Crystal record: NbNi (Cmcm)

This crystal was derived from NbIr (Cmcm) by replacing Ir by Ni.

How was it computed?
Structure relaxed by PBEsol in our DFT code.

Computing times, on virtual CPUs of a shared AMD EPYC server
Method | k-points | One run
PBEsol (our DFT code) | 14×14×9 | 32 s on 1 CPU
r2SCAN (our DFT code) | 14×14×9 | 54 s on 1 CPU
mTASK (VASP) | 14×14×9 | not given
HSE06 (our DFT code) | 11×11×7 | 31 s on 6 CPUs
HISS+SOC (our DFT code) | 11×11×7 | 2 min on 16 CPUs
One run is the wall time to compute the 4-atom cell from scratch, at fixed geometry with those k-points, plus any analysis of its bands, orbitals and charges, which differs between methods.

The properties listed below are for a state with no moment on Ni. The plasma energy is the unscreened one, from the bands' slopes on the Fermi surface, which was sampled on a fine grid of its own, and not on the k-mesh. It is not the plasmon's energy, which is shifted by transitions between bands. Among metals that have been measured, Drude fits to optical data mostly come within 10% of such values for simple and noble metals. They are up to about 40% lower for transition metals and their compounds, and lower still for strongly correlated ones. The mean over directions is a root mean square. The product ρλ of resistivity and mean free path follows from the Fermi surface alone, which was sampled on a fine grid of its own, and not on the k-mesh. It assumes one mean free path λ for all electrons, and gives neither ρ nor λ by itself. The smaller it is, the less resistivity a thin film's or wire's surfaces add. As a guide to real films it is rough: among metals that have been measured, fits to resistivity against thickness match it for some, and are larger for most, at times tenfold. The mean over directions is a harmonic one.

What does the calculation predict?
Method | Formation energy (eV/atom) | Volume per atom (Å³) | Drude plasma energy (mean over directions), in eV | Resistivity times mean free path, ρλ (mean over directions), in 10⁻¹⁶ Ω m²
PBEsol | −0.162 | 13.99 | 4.50 | 7.76

It has no band gap in PBEsol, and the states at the Fermi level are mainly Nb d and Ni d. It has none in HSE06 or HISS+SOC either.

What is known of its stability?
At 0 K, PBEsol in the program VASP finds no imaginary vibration at the zone centre, though the machine-learned potential MACE-MPA-0 finds it unstable, with imaginary vibration in a supercell of 64 atoms (down to 57i cm⁻¹).

Where are the atoms?
The crystal is orthorhombic (Cmcm). Its primitive cell in extended XYZ format, in Å:
4
Lattice="1.3635 -4.9769 0 1.3635 4.9769 0 0 0 4.1224" pbc="T T T"
Nb 1.363 -3.466 3.092
Nb 1.363 3.466 1.031
Ni 1.363 -0.734 3.092
Ni 1.363 0.734 1.031